Relaxed structures: Y2Rh3Si

Films of Y2Rh3Si with (10-10) faces were cut to different thicknesses. Each has the bulk's composition, and bare surfaces. Indices refer to the conventional cell of the ordered crystal (P63/mmc). The in-plane lattice was held at the bulk's, and all atoms relaxed.

Y2Rh3Si (P63/mmc), relaxed in PBEsol:
{"group": "P6_3/mmc", "cell": {"a": 5.482, "c": 7.752}, "sites": [["Rh", "6h", 0.1668, 0.3336, 0.75], ["Si", "2a", 0, 0, 0], ["Y", "4f", "1/3", "2/3", 0.0611]]}

The (10-10) surface of Y2Rh3Si (P63/mmc), 4.7 Å film, relaxed in r2SCAN:
12
Lattice="5.5359 0 0 0 7.7797 0 0 0 16.1696" pbc="T T F"
Rh 2.768 1.945 6.323
Y 0 0.276 6.417
Y 0 3.614 6.417
Rh 1.333 5.835 7.661
Rh 4.203 5.835 7.661
Si 2.768 0 8.085
Si 2.768 3.89 8.085
Rh 1.333 1.945 8.509
Rh 4.203 1.945 8.509
Y 0 4.166 9.753
Rh 2.768 5.835 9.847
Y 0 7.504 9.753

The (10-10) surface of Y2Rh3Si (P63/mmc), 4.7 Å film, relaxed in PBEsol:
12
Lattice="5.4816 0 0 0 7.7517 0 0 0 16.1696" pbc="T T F"
Y 0 0.288 6.432
Rh 2.741 1.938 6.356
Y 0 3.588 6.432
Rh 1.313 5.814 7.641
Rh 4.169 5.814 7.641
Si 2.741 0 8.085
Si 2.741 3.876 8.085
Rh 1.313 1.938 8.529
Rh 4.169 1.938 8.529
Y 0 4.164 9.737
Y 0 7.464 9.737
Rh 2.741 5.814 9.814

The (10-10) surface of Y2Rh3Si (P63/mmc), 9.5 Å film, relaxed in r2SCAN:
24
Lattice="5.5359 0 0 0 7.7797 0 0 0 20.917" pbc="T T F"
Rh 2.768 1.945 6.355
Y 0 0.294 6.461
Y 0 3.596 6.461
Rh 1.388 5.835 7.542
Rh 4.148 5.835 7.542
Si 2.768 0.063 7.902
Si 2.768 3.827 7.902
Rh 1.376 1.945 8.704
Rh 4.16 1.945 8.704
Y 0 4.347 9.715
Y 0 7.322 9.715
Rh 2.768 5.835 9.83
Rh 0 1.945 11.087
Y 2.768 0.458 11.202
Y 2.768 3.432 11.202
Rh 1.392 5.835 12.213
Rh 4.144 5.835 12.213
Si 0 3.953 13.015
Si 0 7.717 13.015
Rh 1.38 1.945 13.375
Rh 4.156 1.945 13.375
Y 2.768 4.183 14.456
Y 2.768 7.486 14.456
Rh 0 5.835 14.562

The (10-10) surface of Y2Rh3Si (P63/mmc), 9.5 Å film, relaxed in PBEsol:
24
Lattice="5.4816 0 0 0 7.7517 0 0 0 20.917" pbc="T T F"
Rh 2.741 1.938 6.415
Y 0 0.309 6.502
Y 0 3.567 6.502
Rh 1.361 5.814 7.544
Rh 4.121 5.814 7.544
Si 2.741 0.048 7.955
Si 2.741 3.827 7.955
Rh 1.358 1.938 8.747
Rh 4.124 1.938 8.747
Y 0 4.343 9.722
Y 0 7.284 9.722
Rh 2.741 5.814 9.814
Rh 0 1.938 11.103
Y 2.741 0.468 11.195
Y 2.741 3.408 11.195
Rh 1.383 5.814 12.17
Rh 4.099 5.814 12.17
Si 0 3.924 12.962
Si 0 7.703 12.962
Rh 1.38 1.938 13.373
Rh 4.101 1.938 13.373
Y 2.741 4.184 14.415
Y 2.741 7.443 14.415
Rh 0 5.814 14.502

The (10-10) surface of Y2Rh3Si (P63/mmc), 14.2 Å film, relaxed in r2SCAN:
36
Lattice="5.5359 0 0 0 7.7797 0 0 0 25.6643" pbc="T T F"
Y 0 0.299 6.421
Rh 2.768 1.945 6.375
Y 0 3.591 6.421
Rh 1.377 5.835 7.478
Rh 4.159 5.835 7.478
Si 2.768 0.056 7.91
Si 2.768 3.834 7.91
Rh 1.379 1.945 8.733
Rh 4.157 1.945 8.733
Y 0 4.339 9.657
Y 0 7.33 9.657
Rh 2.768 5.835 9.752
Y 2.768 0.467 11.208
Rh 0 1.945 11.173
Y 2.768 3.423 11.208
Rh 1.375 5.835 12.105
Rh 4.161 5.835 12.105
Si 0 0 12.832
Si 0 3.89 12.832
Rh 1.375 1.945 13.56
Rh 4.161 1.945 13.56
Y 2.768 4.356 14.456
Rh 0 5.835 14.491
Y 2.768 7.313 14.456
Rh 2.768 1.945 15.913
Y 0 0.449 16.007
Y 0 3.44 16.007
Rh 1.379 5.835 16.931
Rh 4.157 5.835 16.931
Si 2.768 3.945 17.755
Si 2.768 7.724 17.755
Rh 1.377 1.945 18.187
Rh 4.159 1.945 18.187
Y 0 4.189 19.243
Y 0 7.481 19.243
Rh 2.768 5.835 19.29

The (10-10) surface of Y2Rh3Si (P63/mmc), 14.2 Å film, relaxed in PBEsol:
36
Lattice="5.4816 0 0 0 7.7517 0 0 0 25.6643" pbc="T T F"
Rh 2.741 1.938 6.45
Y 0 0.313 6.488
Y 0 3.562 6.488
Rh 1.353 5.814 7.507
Rh 4.128 5.814 7.507
Si 2.741 0.043 7.978
Si 2.741 3.833 7.978
Rh 1.36 1.938 8.791
Rh 4.121 1.938 8.791
Y 0 4.337 9.69
Y 0 7.291 9.69
Rh 2.741 5.814 9.769
Y 2.741 0.476 11.225
Rh 0 1.938 11.193
Y 2.741 3.4 11.225
Rh 1.368 5.814 12.098
Rh 4.113 5.814 12.098
Si 0 0 12.832
Si 0 3.876 12.832
Rh 1.368 1.938 13.567
Rh 4.113 1.938 13.567
Y 2.741 4.352 14.44
Y 2.741 7.275 14.44
Rh 0 5.814 14.472
Rh 2.741 1.938 15.895
Y 0 0.461 15.975
Y 0 3.415 15.975
Rh 1.36 5.814 16.873
Rh 4.121 5.814 16.873
Si 2.741 3.919 17.686
Si 2.741 7.708 17.686
Rh 1.353 1.938 18.158
Rh 4.128 1.938 18.158
Y 0 4.189 19.176
Rh 2.741 5.814 19.214
Y 0 7.438 19.176
